Computed properties of ZrNbC2 (Pmmn)

ZrNbC2 was modelled from ZrC (Fm-3m) by making a 2 + 2 superlattice of Zr and Nb (110) planes.

PBEsol: plane-wave DFT, gave the structure
MACE-MPA-0: machine-learned potential, relaxed for itself

Computing times, on virtual CPUs of a shared Intel Xeon (Granite Rapids) server
Method | k-points | One run
PBEsol | 11×8×6 | 66 s on 1 CPU
MACE-MPA-0 | n/a | under 1 s on 1 CPU
One run is the wall time to compute the 8-atom cell from scratch, at fixed geometry with those k-points, plus any analysis of its bands, orbitals and charges, which differs between methods.

The density of states is a broadened average over interpolated bands, and can be 20% or more from the value at the Fermi level itself. The formation energy's elemental references include diamond-cubic C. The resistivity is only the part that phonons cause in a perfect, ordered crystal, by the Boltzmann equation with harmonic phonons and no thermal expansion. In tests, half of 39 compounds measured 1.2 to 2 times PBEsol's, in part from their defects. A third measured more, carbides often several times as much, and a few somewhat less. The mean over directions is the inverse of the mean conductivity, and is near a polycrystal's value.

{"space_group": "Pmmn (No. 59, origin choice 1)", "abc_angstrom": [3.212, 4.561, 6.445], "angles": [90, 90, 90], "sites": [["C", "2b", 0.5, 0, 0.1176], ["C", "2b", 0, 0.5, 0.366], ["Nb", "2a", 0, 0, 0.8769], ["Zr", "2a", 0, 0, 0.3725]]}

Property | PBEsol | MACE-MPA-0
Formation energy (eV/atom) | −0.794 | −0.734
Volume per atom (Å³) | 11.80 | 12.24
Resistivity from phonons at 300 K (mean over directions), in μΩ cm | 23.3 | n/a
Bulk modulus (GPa) | 277 | 297
Density of states within 0.4 eV of E_F (states/eV per atom) | 0.31 | n/a
Shear modulus (GPa) | 197 | 179
Debye temperature from elasticity (K) | 750 | 722

It has no band gap in PBEsol, and the states at the Fermi level are mainly Nb d, C p and Zr d.

A sample of this composition has been made, with a cell that fits Fm-3m (Demirskyi et al., 2019).

At 0 K, PBEsol finds no imaginary vibration in a supercell of 144 atoms.